Magnetic moments of Ba4CoMoO8 (Cmmm)

The starting structure is that of Sr4FeMoO8 (Cmmm), with Fe replaced by Co, and Sr replaced by Ba.

VASP relaxed the atoms and the lattice in PBE+U, with PBE PAW potentials (O, Co, Mo_pv, Ba_sv_GW), a 520 eV cutoff, Gaussian smearing of 0.05 eV, U = 3.32 eV on Co d, U = 4.38 eV on Mo d and 4×3×3 k-points along the computed cell's own vectors. r2SCAN was run once at that geometry, with no U, from the same starting spins. The spins are collinear and spin–orbit coupling is left out, so no moment has an orbital part. An atom's moment is the part within a sphere round it, so the atoms' moments needn't add up to the cell's. In a test, such moments on V to Ni lay typically 0.2 to 0.4 μB from measured ordered moments. In a test, a search of spin orders like the one below ended with antiparallel spins for three in four known antiferromagnets, and with parallel ones for seven in eight ferromagnets.

Computing times, on virtual CPUs of a shared server
Method | k-points | Work | Runs | Total CPU time
PBE+U (VASP) | 4×3×3 | 1 cell of 28 atoms, relaxed | 9 | 8.3 h
r2SCAN (VASP) | 4×3×3 | 1 cell of 28 atoms, fixed geometry | 1 | 2.6 h
A total includes any relaxation, mostly from another method's geometry, and further runs for band edges, spin states, other properties or references, whose cells and meshes can differ.

The PBE+U formation energy is against the pure elements, each relaxed by the same method but with no U on Co or Mo. It includes the fitted corrections of Wang et al. (2021) that the Materials Project uses: −0.687 eV for each O, −1.638 eV for each Co and −3.202 eV for each Mo. In a test on known compounds, such values lay typically 0.05 eV per atom from measured enthalpies, and over 0.18 in one case of ten. It doesn't show whether the crystal is stable against other compounds.

The crystal is orthorhombic (Cmmm). Its 28-atom cell in extended XYZ format, in Å:
28
Lattice="-2.9039 6.657 0 -5.8078 0 -5.8128 -5.8078 0 5.8128" pbc="T T T"
O -8.712 4.557 0
O -5.808 4.667 -2.906
O -8.712 1.99 2.906
O -11.616 2.1 0
O -4.27 0 -4.255
O -7.346 0 4.255
O -4.27 0 -1.558
O -7.346 0 1.558
O -2.904 4.557 0
O -5.808 4.667 2.906
O -8.712 1.99 -2.906
O -5.808 2.1 0
O -4.27 0 1.558
O -7.346 0 -1.558
O -4.27 0 4.255
O -7.346 0 -4.255
Co 0 0 0
Co -5.808 0 0
Mo -2.904 0 -2.906
Mo -2.904 0 2.906
Ba -8.712 1.957 0
Ba -5.808 1.901 -2.906
Ba -8.712 4.756 2.906
Ba -11.616 4.7 0
Ba -2.904 1.957 0
Ba -5.808 1.901 2.906
Ba -8.712 4.756 -2.906
Ba -5.808 4.7 0

Spin moments in μB, in the same order of atoms:
PBE+U: −0.05 0.00 0.00 0.05 0.03 0.03 −0.03 −0.03 0.05 0.00 0.00 −0.05 −0.03 −0.03 0.03 0.03 2.71 −2.71 0.00 0.00 0.00 0.00 0.00 0.00 0.00 0.00 0.00 0.00
r2SCAN: −0.10 0.00 0.00 0.10 0.05 0.05 −0.05 −0.05 0.10 0.00 0.00 −0.10 −0.05 −0.05 0.05 0.05 2.69 −2.69 0.00 0.00 0.00 0.00 0.00 0.00 0.00 0.00 0.00 0.00

Property | Method and value
Net spin moment of the 28-atom cell | PBE+U gives 0.00 μB, r2SCAN gives 0.00 μB
Formation energy | PBE+U gives −2.655 eV/atom
Volume | PBE+U gives 16.05 Å³ per atom

In PBE+U the state given has antiparallel spins that cancel, and a gap at the computed k-points. Its spins started with sizes of 4 μB on Co. The cell was doubled to hold this order. The crystal was first relaxed from a start with parallel spins, and two other patterns of signs were then tried at that geometry. The lower lay 14 meV per atom of Co below the first state, so it was relaxed in its turn and is the one given. The first had parallel spins, with a net moment of 6.00 μB for this cell. An order that wasn't tried may lie lower. The relaxation kept the symmetry of the atoms and their starting spins. Any distortions of under 0.02 Å were then averaged out.